Relaxed structures from a DFT study of B on Ge's site in GeO2 (P3121)

They can include metastable forms and reference structures, such as a clean host or a free molecule. Learned potentials proposed many of the starting structures, and made any amorphous part.

A periodic cell (1 B, 23 Ge and 48 O atoms, charge +1), relaxed in r2SCAN:
72
Lattice="-4.9875 -8.6387 0 -9.9751 0 0 0 0 -11.3487" pbc="T T T"
Ge -13.562 -6.4 -11.27
Ge -6.019 -1.892 -11.08
O -9.207 -4.632 -10.918
O -1.837 -0.298 -10.873
O -4.216 -4.84 -10.749
O -6.629 -0.168 -10.173
O -8.873 -7.292 -9.962
O -11.316 -2.915 -9.975
O -13.677 -7.533 -9.903
O -6.29 -3.074 -9.842
Ge -7.835 -8.637 -9.459
Ge -10.22 -4.211 -9.54
B -8.044 -0.01 -9.472
Ge -5.235 -4.429 -9.376
O -11.274 -5.568 -9.081
O -3.878 -1.35 -8.964
O -8.681 -1.121 -9.016
O -6.331 -5.723 -8.939
O -11.592 -8.473 -8.705
O -9.199 -3.807 -8.165
O -6.831 -8.336 -8.041
O -4.223 -4.003 -8
Ge -11.007 -6.753 -7.844
Ge -3.606 -2.411 -7.557
Ge -8.572 -2.247 -7.645
Ge -6.198 -6.781 -7.527
O -9.409 -7.019 -7.189
O -4.522 -7.027 -7.072
O -1.927 -2.631 -7.08
O -6.922 -2.549 -7.119
O -11.941 -6.387 -6.408
O -9.433 -1.576 -6.258
O -7.016 -6.034 -6.159
O -4.413 -1.743 -6.14
Ge -13.584 -6.338 -5.74
Ge -8.696 -6.291 -5.704
Ge -6.089 -1.994 -5.662
Ge -1.105 -1.877 -5.705
O -9.351 -4.722 -5.257
O -4.107 -4.739 -5.171
O -6.691 -0.412 -5.193
O -1.8 -0.337 -5.199
O -13.7 -7.311 -4.279
O -8.881 -7.337 -4.3
O -6.289 -3.115 -4.317
O -11.187 -2.882 -4.256
Ge -7.797 -8.636 -3.787
Ge -5.189 -4.395 -3.801
Ge -10.182 -4.239 -3.768
Ge -7.674 0 -3.788
O -6.191 -5.754 -3.313
O -8.709 -1.33 -3.296
O -3.887 -1.301 -3.275
O -11.281 -5.519 -3.249
O -6.793 -8.297 -2.371
O -11.679 -8.226 -2.383
O -9.101 -3.897 -2.396
O -4.361 -3.911 -2.31
Ge -6.091 -6.761 -1.864
Ge -11.078 -6.645 -1.909
Ge -3.705 -2.341 -1.868
Ge -8.601 -2.298 -1.832
O -9.402 -6.893 -1.432
O -2.028 -2.602 -1.405
O -4.446 -7.07 -1.309
O -6.956 -2.247 -1.164
O -6.915 -6.007 -0.489
O -9.509 -1.61 -0.496
O -11.911 -6.104 -0.446
O -4.424 -1.611 -0.384
Ge -8.595 -6.226 -0.016
Ge -1.208 -1.856 -0.037

A periodic cell (1 B, 23 Ge and 48 O atoms, charge +1), relaxed in HSE06:
72
Lattice="-4.9875 -8.6387 0 -9.9751 0 0 0 0 -11.3487" pbc="T T T"
Ge -13.516 -6.325 -11.307
Ge -6.283 -2.203 -11.224
O -9.257 -4.718 -10.922
O -4.128 -4.788 -10.75
O -1.846 -0.334 -10.833
O -7.159 -0.851 -10.239
O -8.809 -7.293 -9.953
O -13.521 -7.374 -9.907
O -6.332 -3.311 -9.926
O -11.133 -2.853 -9.948
Ge -10.166 -4.225 -9.533
Ge -7.808 -8.619 -9.428
Ge -5.154 -4.476 -9.383
O -8.242 -1.062 -9.271
B -12.747 -8.232 -9.226
O -6.127 -5.827 -8.94
O -11.213 -5.427 -8.875
O -3.818 -1.323 -8.935
O -8.986 -3.759 -8.317
O -11.886 -8.028 -8.22
O -6.788 -8.312 -8.04
O -4.24 -3.934 -8.014
Ge -8.395 -2.294 -7.68
Ge -11.148 -6.578 -7.58
Ge -3.596 -2.382 -7.562
Ge -6.111 -6.802 -7.504
O -9.535 -6.967 -7.069
O -1.932 -2.609 -7.118
O -6.807 -2.468 -7.097
O -4.487 -6.997 -6.937
O -9.441 -1.521 -6.54
O -7.01 -6.055 -6.224
O -11.987 -5.989 -6.182
O -4.366 -1.731 -6.133
Ge -11.021 -1.888 -5.809
Ge -8.639 -6.34 -5.703
Ge -3.628 -6.262 -5.608
Ge -6.013 -1.909 -5.627
O -9.238 -4.781 -5.227
O -1.695 -0.407 -5.17
O -4.224 -4.723 -5.07
O -6.661 -0.376 -5.145
O -11.092 -2.942 -4.425
O -8.74 -7.391 -4.325
O -6.286 -3.031 -4.329
O -13.687 -7.324 -4.234
Ge -10.221 -4.332 -3.866
Ge -12.655 -8.634 -3.769
Ge -2.702 -0.03 -3.783
Ge -5.272 -4.32 -3.738
O -8.683 -1.341 -3.354
O -11.257 -5.615 -3.303
O -6.231 -5.672 -3.234
O -3.799 -1.263 -3.209
O -9.291 -3.912 -2.454
O -6.696 -8.261 -2.408
O -11.696 -8.239 -2.37
O -4.422 -3.825 -2.3
Ge -8.724 -2.359 -1.951
Ge -11.061 -6.678 -1.93
Ge -6.09 -6.727 -1.85
Ge -3.805 -2.282 -1.8
O -9.423 -6.925 -1.412
O -4.465 -6.984 -1.271
O -7.134 -2.633 -1.293
O -2.193 -2.594 -1.249
O -9.6 -1.613 -0.655
O -11.893 -6.091 -0.513
O -6.956 -6.052 -0.496
O -4.743 -1.636 -0.432
Ge -8.608 -6.273 -0.015
Ge -1.218 -1.856 -0.024

A periodic cell (1 B, 23 Ge and 48 O atoms, net moment 1 μB), relaxed in HSE06:
72
Lattice="-4.9875 -8.6387 0 -9.9751 0 0 0 0 -11.3487" pbc="T T T"
Ge -13.522 -6.449 -11.239
Ge -6.172 -1.924 -11.228
O -9.235 -4.717 -10.862
O -1.796 -0.378 -10.836
O -4.171 -4.907 -10.724
O -6.825 -0.422 -10.582
O -8.792 -7.326 -9.983
O -6.24 -3.111 -9.968
O -11.244 -2.961 -9.987
O -13.487 -7.525 -9.864
B -12.625 -8.618 -9.451
Ge -10.2 -4.253 -9.488
Ge -2.794 -0.002 -9.458
Ge -5.207 -4.398 -9.431
O -8.506 -1.084 -9.032
O -6.256 -5.683 -8.923
O -11.224 -5.537 -8.934
O -3.797 -1.324 -8.939
O -11.779 -8.252 -8.322
O -9.146 -3.733 -8.209
O -6.787 -8.266 -8.077
O -4.245 -3.931 -8.055
Ge -11.164 -6.738 -7.684
Ge -8.528 -2.208 -7.663
Ge -3.62 -2.387 -7.563
Ge -6.167 -6.735 -7.542
O -9.542 -7.002 -7.098
O -6.946 -2.56 -7.052
O -1.97 -2.604 -7.065
O -4.548 -6.968 -6.986
O -12.003 -6.142 -6.277
O -9.47 -1.572 -6.338
O -7.06 -6.061 -6.214
O -4.447 -1.749 -6.168
Ge -8.701 -6.33 -5.72
Ge -3.642 -6.3 -5.667
Ge -6.091 -1.972 -5.657
Ge -11.071 -1.904 -5.731
O -9.298 -4.779 -5.217
O -6.697 -0.425 -5.151
O -1.758 -0.4 -5.16
O -4.196 -4.747 -5.114
O -8.795 -7.366 -4.324
O -13.702 -7.338 -4.272
O -6.266 -3.07 -4.314
O -11.158 -2.955 -4.343
Ge -10.206 -4.304 -3.812
Ge -5.216 -4.342 -3.756
Ge -7.685 -0.004 -3.78
Ge -2.752 0 -3.783
O -11.255 -5.576 -3.256
O -8.71 -1.313 -3.291
O -6.17 -5.689 -3.225
O -3.803 -1.278 -3.244
O -9.187 -3.901 -2.453
O -11.685 -8.221 -2.411
O -6.748 -8.24 -2.406
O -4.311 -3.862 -2.352
Ge -11.087 -6.669 -1.907
Ge -8.63 -2.351 -1.896
Ge -6.079 -6.739 -1.835
Ge -3.713 -2.313 -1.847
O -9.442 -6.898 -1.401
O -2.073 -2.583 -1.349
O -7.016 -2.515 -1.283
O -4.483 -7.074 -1.23
O -9.532 -1.687 -0.571
O -11.943 -6.083 -0.515
O -6.962 -6.041 -0.503
O -4.556 -1.64 -0.468
Ge -8.611 -6.261 -0.008
Ge -1.18 -1.91 -0.022

A periodic cell (1 B, 23 Ge and 48 O atoms, charge -1), relaxed in HSE06:
72
Lattice="-4.9875 -8.6387 0 -9.9751 0 0 0 0 -11.3487" pbc="T T T"
Ge -13.515 -6.474 -11.203
Ge -6.205 -1.844 -11.206
O -4.185 -4.907 -10.752
O -9.225 -4.71 -10.842
O -1.794 -0.385 -10.837
O -6.809 -0.358 -10.62
O -8.77 -7.316 -9.979
O -6.233 -3.089 -9.981
O -11.242 -2.977 -9.988
O -13.509 -7.521 -9.855
Ge -7.771 -8.637 -9.458
Ge -5.205 -4.377 -9.46
Ge -10.192 -4.259 -9.454
B -7.655 -0.001 -9.459
O -8.516 -1.121 -9.064
O -6.253 -5.66 -8.926
O -11.217 -5.548 -8.933
O -3.78 -1.322 -8.938
O -11.797 -8.278 -8.297
O -9.17 -3.731 -8.162
O -6.783 -8.251 -8.078
O -4.238 -3.926 -8.074
Ge -11.192 -6.794 -7.71
Ge -8.524 -2.165 -7.713
Ge -6.159 -6.718 -7.552
Ge -3.619 -2.387 -7.565
O -9.553 -7.004 -7.099
O -1.971 -2.598 -7.06
O -4.551 -6.959 -6.976
O -6.963 -2.584 -7.046
O -11.989 -6.123 -6.286
O -9.449 -1.592 -6.319
O -7.064 -6.063 -6.222
O -4.452 -1.756 -6.171
Ge -13.595 -6.292 -5.676
Ge -8.711 -6.332 -5.737
Ge -6.106 -1.972 -5.678
Ge -11.047 -1.911 -5.733
O -9.279 -4.782 -5.199
O -1.746 -0.413 -5.154
O -4.195 -4.745 -5.118
O -6.686 -0.421 -5.149
O -8.783 -7.369 -4.335
O -13.69 -7.33 -4.277
O -6.255 -3.057 -4.315
O -11.159 -2.966 -4.345
Ge -10.198 -4.306 -3.806
Ge -5.21 -4.332 -3.761
Ge -7.677 0.001 -3.784
Ge -2.743 0 -3.784
O -11.242 -5.582 -3.252
O -8.699 -1.31 -3.29
O -6.17 -5.673 -3.224
O -3.792 -1.273 -3.233
O -11.675 -8.215 -2.417
O -6.737 -8.224 -2.413
O -9.183 -3.893 -2.448
O -4.291 -3.857 -2.367
Ge -11.095 -6.665 -1.888
Ge -8.607 -2.347 -1.89
Ge -6.06 -6.726 -1.834
Ge -3.722 -2.308 -1.829
O -9.442 -6.883 -1.395
O -2.076 -2.578 -1.343
O -7.002 -2.517 -1.28
O -4.463 -7.047 -1.248
O -9.539 -1.68 -0.589
O -11.953 -6.054 -0.52
O -6.961 -6.04 -0.507
O -4.566 -1.636 -0.468
Ge -8.608 -6.25 -0.002
Ge -1.172 -1.92 -0.013

A periodic cell (1 B, 23 Ge and 48 O atoms, net moment 1 μB), relaxed in HSE06:
72
Lattice="-4.9875 -8.6387 0 -9.9751 0 0 0 0 -11.3487" pbc="T T T"
Ge -13.527 -6.445 -11.244
Ge -6.124 -1.968 -11.242
O -9.221 -4.706 -10.852
O -1.796 -0.373 -10.842
O -4.173 -4.903 -10.721
O -6.745 -0.392 -10.537
O -8.79 -7.328 -9.991
O -6.229 -3.11 -9.959
O -11.232 -2.956 -9.983
O -13.541 -7.584 -9.946
Ge -10.188 -4.247 -9.474
Ge -2.792 -0.002 -9.461
B -12.754 -8.615 -9.366
Ge -5.195 -4.407 -9.415
O -11.226 -5.536 -8.953
O -8.553 -1.089 -8.985
O -6.256 -5.684 -8.918
O -3.794 -1.329 -8.946
O -11.764 -8.252 -8.385
O -9.158 -3.744 -8.175
O -6.799 -8.267 -8.072
O -4.236 -3.93 -8.045
Ge -11.159 -6.746 -7.714
Ge -8.54 -2.197 -7.661
Ge -3.615 -2.38 -7.559
Ge -6.176 -6.74 -7.538
O -9.541 -7.001 -7.112
O -1.969 -2.599 -7.056
O -4.549 -6.967 -6.997
O -6.95 -2.564 -7.05
O -12 -6.166 -6.3
O -9.454 -1.61 -6.285
O -7.065 -6.063 -6.21
O -4.448 -1.738 -6.171
Ge -13.612 -6.302 -5.68
Ge -8.712 -6.327 -5.727
Ge -6.095 -1.968 -5.666
Ge -11.065 -1.909 -5.716
O -9.309 -4.779 -5.215
O -6.691 -0.418 -5.151
O -1.753 -0.398 -5.16
O -4.185 -4.747 -5.125
O -8.804 -7.366 -4.332
O -13.698 -7.332 -4.279
O -6.247 -3.054 -4.309
O -11.174 -2.956 -4.323
Ge -12.668 -8.635 -3.784
Ge -7.737 -8.628 -3.789
Ge -10.208 -4.301 -3.807
Ge -5.203 -4.336 -3.768
O -11.256 -5.574 -3.251
O -8.709 -1.304 -3.292
O -6.175 -5.67 -3.236
O -3.789 -1.274 -3.242
O -11.693 -8.215 -2.401
O -6.75 -8.222 -2.41
O -9.182 -3.894 -2.449
O -4.292 -3.865 -2.36
Ge -11.086 -6.662 -1.901
Ge -8.637 -2.339 -1.901
Ge -3.672 -2.324 -1.863
Ge -6.077 -6.72 -1.846
O -9.438 -6.887 -1.4
O -2.035 -2.58 -1.353
O -4.47 -7.031 -1.267
O -7.012 -2.472 -1.287
O -9.512 -1.67 -0.562
O -11.937 -6.086 -0.504
O -6.959 -6.028 -0.509
O -4.519 -1.661 -0.472
Ge -8.607 -6.251 -0.007
Ge -1.161 -1.902 -0.01

A periodic cell (1 B, 23 Ge and 48 O atoms, charge +1), relaxed in DD-RSH-CAM:
72
Lattice="-4.9875 -8.6387 0 -9.9751 0 0 0 0 -11.3487" pbc="T T T"
Ge -13.526 -6.343 -11.309
Ge -6.301 -2.199 -11.207
O -9.264 -4.771 -10.899
O -1.835 -0.381 -10.793
O -4.125 -4.845 -10.712
O -7.111 -0.872 -10.199
O -8.762 -7.314 -9.977
O -6.283 -3.323 -9.952
O -11.126 -2.904 -9.994
O -13.5 -7.409 -9.945
Ge -10.149 -4.227 -9.542
Ge -7.785 -8.617 -9.426
Ge -5.136 -4.467 -9.381
B -12.741 -8.224 -9.219
O -8.178 -1.045 -9.245
O -6.09 -5.788 -8.895
O -3.782 -1.29 -8.908
O -11.15 -5.408 -8.833
O -8.978 -3.688 -8.387
O -11.886 -7.979 -8.235
O -6.78 -8.264 -8.069
O -4.235 -3.881 -8.049
Ge -8.409 -2.267 -7.698
Ge -11.15 -6.563 -7.571
Ge -3.605 -2.359 -7.567
Ge -6.114 -6.786 -7.503
O -1.969 -2.562 -7.102
O -6.859 -2.443 -7.073
O -9.574 -6.958 -7.028
O -4.526 -6.978 -6.9
O -9.479 -1.539 -6.585
O -7.05 -6.094 -6.251
O -12.029 -6.007 -6.214
O -4.412 -1.756 -6.167
Ge -11.02 -1.897 -5.82
Ge -8.645 -6.369 -5.698
Ge -3.634 -6.278 -5.605
Ge -6.027 -1.933 -5.638
O -9.222 -4.84 -5.188
O -1.701 -0.466 -5.137
O -6.661 -0.433 -5.115
O -4.223 -4.775 -5.034
O -11.026 -2.975 -4.486
O -8.7 -7.426 -4.353
O -6.252 -3.069 -4.373
O -13.638 -7.352 -4.269
Ge -10.189 -4.333 -3.868
Ge -12.631 -8.638 -3.768
Ge -2.687 -0.038 -3.779
Ge -5.259 -4.322 -3.739
O -11.207 -5.586 -3.275
O -8.64 -1.312 -3.307
O -6.19 -5.651 -3.196
O -3.764 -1.236 -3.171
O -9.282 -3.862 -2.488
O -11.683 -8.186 -2.41
O -6.694 -8.217 -2.442
O -4.437 -3.768 -2.335
Ge -11.07 -6.655 -1.93
Ge -8.736 -2.34 -1.941
Ge -6.096 -6.72 -1.85
Ge -3.832 -2.261 -1.795
O -9.467 -6.908 -1.377
O -4.507 -6.967 -1.238
O -7.197 -2.607 -1.228
O -2.259 -2.566 -1.21
O -9.668 -1.639 -0.691
O -11.943 -6.101 -0.554
O -6.996 -6.091 -0.524
O -4.796 -1.652 -0.463
Ge -8.617 -6.292 -0.016
Ge -1.244 -1.879 -0.02

A periodic cell (1 B, 23 Ge and 48 O atoms, net moment 1 μB), relaxed in DD-RSH-CAM:
72
Lattice="-4.9875 -8.6387 0 -9.9751 0 0 0 0 -11.3487" pbc="T T T"
Ge -13.523 -6.342 -11.311
Ge -6.171 -1.916 -11.26
Ge -1.17 -1.935 -11.341
O -9.232 -4.767 -10.82
O -1.758 -0.426 -10.783
O -4.225 -4.871 -10.749
O -6.856 -0.451 -10.719
O -13.249 -7.381 -9.975
O -8.75 -7.358 -10.032
O -6.203 -3.061 -9.982
O -11.204 -3.008 -9.999
B -12.252 -8.27 -9.718
Ge -7.754 -8.633 -9.46
Ge -10.195 -4.288 -9.479
Ge -5.207 -4.347 -9.445
O -6.211 -5.623 -8.9
O -11.205 -5.533 -8.906
O -3.735 -1.302 -8.924
O -8.81 -1.171 -8.761
O -11.587 -8.197 -8.532
O -9.169 -3.839 -8.174
O -6.814 -8.176 -8.101
O -4.239 -3.874 -8.103
Ge -11.14 -6.754 -7.703
Ge -3.635 -2.361 -7.573
Ge -6.191 -6.681 -7.549
Ge -8.642 -2.375 -7.475
O -9.562 -6.969 -7.05
O -4.612 -6.963 -6.965
O -7.03 -2.614 -6.97
O -2.027 -2.56 -7.009
O -12.05 -6.254 -6.336
O -7.099 -6.043 -6.242
O -4.518 -1.764 -6.223
O -9.527 -1.773 -6.14
Ge -13.626 -6.356 -5.685
Ge -8.707 -6.306 -5.712
Ge -6.11 -2.018 -5.646
Ge -1.185 -1.954 -5.639
O -9.3 -4.779 -5.194
O -4.17 -4.826 -5.102
O -6.734 -0.516 -5.112
O -1.793 -0.45 -5.098
O -13.686 -7.401 -4.323
O -8.748 -7.34 -4.337
O -6.178 -3.107 -4.324
O -11.237 -3.031 -4.305
Ge -7.75 -8.609 -3.758
Ge -5.147 -4.359 -3.762
Ge -10.203 -4.304 -3.808
Ge -7.693 -0.031 -3.771
O -11.182 -5.612 -3.299
O -6.103 -5.659 -3.197
O -8.696 -1.295 -3.205
O -3.779 -1.235 -3.201
O -9.206 -3.866 -2.475
O -11.7 -8.178 -2.449
O -6.761 -8.176 -2.421
O -4.229 -3.832 -2.413
Ge -11.098 -6.657 -1.944
Ge -8.626 -2.366 -1.865
Ge -3.692 -2.303 -1.854
Ge -6.093 -6.708 -1.836
O -9.503 -6.889 -1.362
O -7.034 -2.544 -1.265
O -2.082 -2.525 -1.316
O -4.531 -7.022 -1.201
O -11.999 -5.976 -0.656
O -7.02 -6.047 -0.549
O -9.539 -1.769 -0.543
O -4.575 -1.687 -0.511
Ge -8.629 -6.276 -0.017

A periodic cell (1 B, 23 Ge and 48 O atoms, charge -1), relaxed in DD-RSH-CAM:
72
Lattice="-4.9875 -8.6387 0 -9.9751 0 0 0 0 -11.3487" pbc="T T T"
Ge -8.617 -6.266 -11.347
Ge -13.526 -6.493 -11.203
Ge -6.207 -1.859 -11.204
O -9.224 -4.759 -10.807
O -1.794 -0.435 -10.806
O -4.187 -4.962 -10.71
O -6.792 -0.401 -10.59
O -8.727 -7.339 -10.006
O -6.179 -3.108 -10.018
O -11.21 -3.011 -10.027
O -13.474 -7.548 -9.89
Ge -7.753 -8.638 -9.458
Ge -5.188 -4.378 -9.457
Ge -10.174 -4.258 -9.457
B -7.631 -0.001 -9.459
O -8.483 -1.092 -9.028
O -6.223 -5.625 -8.885
O -11.164 -5.528 -8.895
O -3.738 -1.299 -8.911
O -11.779 -8.237 -8.327
O -9.172 -3.676 -8.204
O -6.783 -8.202 -8.11
O -4.235 -3.878 -8.108
Ge -11.195 -6.78 -7.712
Ge -8.536 -2.145 -7.712
Ge -6.175 -6.699 -7.552
Ge -3.627 -2.371 -7.569
O -9.596 -6.991 -7.064
O -7.012 -2.557 -7.016
O -2.012 -2.568 -7.032
O -4.604 -6.932 -6.938
O -9.494 -1.606 -6.36
O -12.036 -6.15 -6.326
O -7.112 -6.088 -6.255
O -4.497 -1.781 -6.208
Ge -8.722 -6.354 -5.734
Ge -13.603 -6.311 -5.679
Ge -6.116 -1.991 -5.681
Ge -11.055 -1.923 -5.737
O -9.278 -4.839 -5.161
O -4.187 -4.797 -5.085
O -6.681 -0.475 -5.113
O -1.747 -0.463 -5.12
O -8.744 -7.399 -4.366
O -6.213 -3.09 -4.355
O -11.107 -2.992 -4.386
O -13.646 -7.358 -4.314
Ge -10.176 -4.305 -3.804
Ge -5.188 -4.333 -3.763
Ge -7.655 0 -3.784
Ge -2.726 0 -3.784
O -8.656 -1.281 -3.253
O -6.119 -5.647 -3.183
O -11.201 -5.548 -3.211
O -3.754 -1.242 -3.201
O -11.67 -8.162 -2.453
O -9.175 -3.842 -2.482
O -6.737 -8.174 -2.446
O -4.29 -3.801 -2.405
Ge -11.105 -6.646 -1.885
Ge -8.616 -2.328 -1.887
Ge -6.069 -6.714 -1.831
Ge -3.734 -2.286 -1.832
O -9.486 -6.857 -1.358
O -2.124 -2.553 -1.309
O -4.509 -7.032 -1.208
O -7.049 -2.491 -1.24
O -12.003 -6.081 -0.55
O -9.591 -1.707 -0.628
O -7.002 -6.07 -0.536
O -4.609 -1.649 -0.503
Ge -1.187 -1.938 -0.013

A periodic cell (24 Ge and 48 O atoms), relaxed in DD-RSH-CAM:
72
Lattice="-4.9875 -8.6387 0 -9.9751 0 0 0 0 -11.3487" pbc="T T T"
Ge -8.633 -6.287 -11.346
Ge -3.644 -6.295 -11.341
Ge -6.122 -1.968 -11.344
O -9.221 -4.781 -10.783
O -4.265 -4.794 -10.796
O -6.73 -0.462 -10.795
O -1.752 -0.469 -10.799
O -13.686 -7.357 -9.995
O -8.735 -7.382 -10.026
O -11.219 -3.053 -10.029
O -6.214 -3.034 -10
Ge -10.204 -4.31 -9.456
Ge -7.698 0 -9.453
Ge -2.735 -0.007 -9.466
Ge -5.222 -4.32 -9.449
O -11.196 -5.597 -8.903
O -6.238 -5.578 -8.884
O -8.695 -1.276 -8.895
O -3.729 -1.285 -8.907
O -11.716 -8.178 -8.115
O -6.752 -8.169 -8.131
O -4.234 -3.865 -8.118
O -9.241 -3.845 -8.111
Ge -11.126 -6.668 -7.565
Ge -6.155 -6.669 -7.558
Ge -3.638 -2.356 -7.565
Ge -8.623 -2.346 -7.554
O -9.53 -6.921 -6.995
O -4.55 -6.913 -7.007
O -7.023 -2.593 -6.995
O -2.026 -2.561 -7.02
O -7.038 -6.066 -6.213
O -12.033 -6.046 -6.246
O -4.522 -1.762 -6.218
O -9.513 -1.73 -6.219
Ge -8.645 -6.29 -5.665
Ge -3.656 -6.289 -5.681
Ge -6.128 -1.978 -5.662
Ge -1.149 -1.949 -5.676
O -9.262 -4.784 -5.129
O -4.271 -4.79 -5.128
O -6.723 -0.466 -5.118
O -1.764 -0.447 -5.126
O -13.693 -7.362 -4.342
O -8.721 -7.35 -4.315
O -11.206 -3.017 -4.332
O -6.223 -3.044 -4.316
Ge -12.688 -8.631 -3.786
Ge -7.722 -8.635 -3.78
Ge -10.211 -4.299 -3.781
Ge -5.221 -4.324 -3.773
O -11.23 -5.555 -3.215
O -6.21 -5.603 -3.209
O -8.698 -1.266 -3.224
O -3.734 -1.277 -3.235
O -11.715 -8.154 -2.454
O -9.214 -3.846 -2.458
O -6.749 -8.184 -2.438
O -4.228 -3.863 -2.449
Ge -6.136 -6.686 -1.877
Ge -11.128 -6.647 -1.893
Ge -3.632 -2.355 -1.899
Ge -8.615 -2.345 -1.89
O -2.019 -2.565 -1.363
O -9.519 -6.866 -1.35
O -4.535 -6.936 -1.316
O -7.01 -2.575 -1.336
O -12.019 -6.053 -0.55
O -7.022 -6.075 -0.538
O -4.512 -1.757 -0.549
O -9.506 -1.75 -0.545
Ge -1.144 -1.97 -0.01

A periodic cell (1 B, 23 Ge and 48 O atoms, net moment 1 μB), relaxed in HSE06:
72
Lattice="-4.9875 -8.6387 0 -9.9751 0 0 0 0 -11.3487" pbc="T T T"
Ge -13.553 -6.422 -11.212
O -6.654 -0.422 -10.958
O -1.744 -0.406 -10.868
O -4.224 -4.872 -10.766
O -9.181 -4.721 -10.827
O -8.789 -7.38 -10.014
O -11.237 -2.993 -10.035
O -6.201 -3.047 -10.002
O -13.644 -7.446 -9.816
Ge -10.17 -4.241 -9.475
Ge -2.754 -0.028 -9.495
Ge -5.215 -4.362 -9.434
B -13.057 -8.369 -9.002
O -3.766 -1.333 -8.96
O -6.289 -5.615 -8.898
O -11.183 -5.535 -8.931
O -8.7 -0.956 -8.869
O -11.96 -8.13 -8.201
O -9.157 -3.688 -8.184
O -6.77 -8.244 -8.114
O -4.217 -3.927 -8.073
Ge -11.193 -6.677 -7.628
Ge -6.182 -6.713 -7.553
Ge -3.602 -2.381 -7.573
Ge -8.558 -2.161 -7.618
O -9.584 -7.022 -7.055
O -1.948 -2.571 -7.076
O -6.944 -2.517 -7.074
O -4.55 -6.96 -7.017
O -7.077 -6.084 -6.204
O -12.023 -6.021 -6.241
O -4.437 -1.75 -6.18
O -9.438 -1.651 -6.195
Ge -8.717 -6.34 -5.701
Ge -3.664 -6.288 -5.678
Ge -6.085 -1.957 -5.671
Ge -11.077 -1.921 -5.697
O -9.338 -4.798 -5.203
O -4.294 -4.756 -5.173
O -6.687 -0.409 -5.153
O -1.738 -0.391 -5.166
O -8.788 -7.367 -4.298
O -13.721 -7.344 -4.296
O -11.228 -2.991 -4.327
O -6.256 -3.037 -4.307
Ge -7.715 -8.633 -3.788
Ge -10.251 -4.325 -3.799
Ge -5.23 -4.336 -3.768
Ge -7.695 -0.001 -3.794
O -8.708 -1.313 -3.281
O -3.735 -1.317 -3.28
O -6.189 -5.66 -3.193
O -11.298 -5.582 -3.21
O -9.199 -3.921 -2.467
O -11.702 -8.224 -2.418
O -6.728 -8.237 -2.407
O -4.187 -3.927 -2.435
Ge -11.112 -6.686 -1.87
Ge -8.584 -2.394 -1.925
Ge -3.546 -2.398 -1.934
Ge -6.069 -6.736 -1.825
O -9.452 -6.875 -1.401
O -6.939 -2.646 -1.405
O -1.897 -2.593 -1.437
O -4.468 -7.066 -1.227
O -11.947 -6.125 -0.45
O -6.952 -6.073 -0.479
O -4.389 -1.81 -0.526
O -9.405 -1.736 -0.535
Ge -8.609 -6.272 -0.002
Ge -6.042 -2.034 -0.05
Ge -11.061 -1.924 -0.045

A periodic cell (1 B, 23 Ge and 48 O atoms, net moment 1 μB), relaxed in DD-RSH-CAM:
72
Lattice="-4.9875 -8.6387 0 -9.9751 0 0 0 0 -11.3487" pbc="T T T"
Ge -13.561 -6.45 -11.207
O -6.701 -0.486 -10.946
O -9.174 -4.769 -10.789
O -1.733 -0.452 -10.831
O -4.217 -4.926 -10.731
O -8.747 -7.408 -10.052
O -11.195 -3.022 -10.069
O -6.161 -3.088 -10.044
O -13.598 -7.469 -9.834
Ge -10.149 -4.239 -9.476
Ge -2.73 -0.023 -9.495
Ge -5.191 -4.367 -9.437
B -13.023 -8.359 -8.989
O -6.242 -5.592 -8.866
O -11.133 -5.508 -8.889
O -3.719 -1.305 -8.932
O -8.656 -0.915 -8.815
O -11.935 -8.084 -8.224
O -9.157 -3.624 -8.227
O -6.766 -8.19 -8.146
O -4.212 -3.876 -8.114
Ge -11.195 -6.657 -7.624
Ge -6.186 -6.695 -7.553
Ge -3.61 -2.363 -7.579
Ge -8.569 -2.139 -7.608
O -9.621 -6.996 -7.021
O -4.589 -6.934 -6.984
O -6.992 -2.499 -7.037
O -1.992 -2.548 -7.044
O -12.063 -6.042 -6.273
O -7.117 -6.103 -6.242
O -4.481 -1.775 -6.219
O -9.484 -1.671 -6.224
Ge -8.722 -6.352 -5.7
Ge -3.669 -6.307 -5.677
Ge -6.093 -1.978 -5.673
Ge -11.09 -1.937 -5.697
O -9.335 -4.845 -5.168
O -4.278 -4.806 -5.13
O -6.681 -0.464 -5.122
O -1.736 -0.439 -5.134
O -11.195 -3.019 -4.363
O -13.677 -7.38 -4.337
O -8.742 -7.386 -4.33
O -6.208 -3.067 -4.34
Ge -7.694 -8.629 -3.789
Ge -10.241 -4.327 -3.803
Ge -5.203 -4.336 -3.765
Ge -7.668 -0.006 -3.795
O -3.698 -1.283 -3.256
O -11.262 -5.558 -3.183
O -6.133 -5.636 -3.154
O -8.658 -1.291 -3.247
O -11.687 -8.173 -2.462
O -9.215 -3.874 -2.5
O -4.19 -3.866 -2.461
O -6.726 -8.188 -2.438
Ge -11.124 -6.668 -1.873
Ge -8.596 -2.386 -1.93
Ge -3.572 -2.363 -1.931
Ge -6.075 -6.723 -1.821
O -9.498 -6.851 -1.364
O -6.995 -2.66 -1.372
O -1.96 -2.558 -1.398
O -4.513 -7.054 -1.185
O -9.454 -1.764 -0.576
O -4.461 -1.794 -0.571
O -11.994 -6.157 -0.484
O -6.995 -6.095 -0.514
Ge -6.07 -2.065 -0.06
Ge -8.618 -6.287 -0.002
Ge -11.074 -1.941 -0.045
